Ca3V2O8 (R-3m)

The starting structure is Materials Project mp-505741.

Method
The geometry is from HSE06 (VASP, 520 eV cutoff) under symmetry constraints. Values from r2SCAN (VASP) and the machine-learned potential SevenNet-l3i5 follow a separate relaxation.

Computing times, on virtual CPUs of a shared Intel Xeon server
Method | k-points | One run
HSE06 (VASP) | 2×2×2 | 6.2 min on 4 CPUs
r2SCAN (VASP) | 6×6×6 | 4.8 min on 2 CPUs
revTPSS (VASP) | 6×6×6 | 19 min on 1 CPU
HLE17 (VASP) | 6×6×6 | 21 min on 1 CPU
MN12-SX (VASP) | 3×3×3 | 29 min on 16 CPUs
HSE06+BSE (VASP) | 5×5×5 | 17 min on 16 CPUs
SevenNet-l3i5 | n/a | under 1 s on 1 CPU
One run is the wall time to compute the 13-atom cell from scratch, at fixed geometry with those k-points, plus any analysis of its bands, orbitals and charges, which differs between methods. Semilocal runs correct the energies, forces and stresses of HSE06 (VASP) for a coarse k-mesh, and a single run's time leaves them out. The time of a method with +BSE in its name includes its semilocal bands and screening, but not the run whose gap it borrows.

A machine-learned potential finds that this structure, once disturbed, distorts and gains at least 9 meV per atom. Optical values are for the mean permittivity over polarisations, from direct transitions, broadened by 0.1 eV or more, and lack excitons, local fields and phonons. They have a k-mesh of their own (8×8×8), which can leave them a few per cent off. For HSE06 they come from its own bands, often on a coarser mesh. The onset of absorption is not the band gap. In tests on known crystals, it was typically 23% too low in PBEsol and 8% too low in r2SCAN, but 9% too high with the hybrid HSE06. In tests on transparent crystals, the index at 589 nm was typically 11% too high in PBEsol and 6% too high in r2SCAN, and 3 or 4% off with the hybrid HSE06. The HSE06 k-mesh is coarse, which can put its gap about 0.1 eV off.

Structure
The crystal is trigonal (R-3m). Its primitive cell in fractional coordinates:
a, b, c = 5.553, 5.553, 7.036 Å; α, β, γ = 90°, 113.24°, 120°
O 0.6296 0.3148 0.9444
O 0.3704 0.6852 0.0556
O 0.0346 0.2655 0.3001
O 0.9654 0.7345 0.6999
O 0.0346 0.7691 0.3001
O 0.9654 0.2309 0.6999
O 0.5311 0.2655 0.3001
O 0.4689 0.7345 0.6999
Ca 0 0 0
Ca 0.3915 0.1958 0.5873
Ca 0.6085 0.8042 0.4127
V 0.8074 0.4037 0.211
V 0.1926 0.5963 0.789

Properties
Property | Method and value
Band gap (eV) | HSE06 gives 5.14, r2SCAN gives 3.83
Formation energy (eV/atom) | HSE06 gives −2.946, r2SCAN gives −3.104
Volume per atom (Å³) | HSE06 gives 12.87, r2SCAN gives 12.83, SevenNet-l3i5 gives 13.40
Onset of strong absorption (10 per μm), in eV | HSE06 gives 5.49, r2SCAN gives 4.15
Reflectance at 589 nm (%) | HSE06 gives 10.6, r2SCAN gives 13.7

In HSE06 the gap is indirect; the valence edge is mainly O p; the conduction edge is mainly V d. Excitons were added by the Bethe-Salpeter equation (HSE06+BSE, in VASP), on PBEsol bands moved rigidly to the gap of HSE06. In tests, such excitons' binding energies lay up to 35% above those of published calculations. The ions are held still. In a polar crystal their screening weakens the real binding, at times severalfold if it is well under 1 eV. The equation's k-mesh and limited bands can put its refractive index 5% off, or 10% near the absorption edge. HSE06's gap is often 1 to 3 eV too narrow in a wide-gap crystal, and about 1 eV in a thin film, which puts the excitons too low by as much, and an index up to 15% too high. In HSE06+BSE, the lowest direct exciton's binding energy is 1.76 eV, the lowest bright exciton's energy is 3.95 eV, the onset of strong absorption is 3.85 eV and the mean refractive index at 589 nm is 2.06. The binding energy counts from the smallest direct gap, and that exciton is dark or weak.

Experiment
A sample of this composition has been made, with a cell that fits R3c (Sánchez-Martín et al., 2023).

Stability
At 0 K, SevenNet-l3i5 finds it unstable against strain.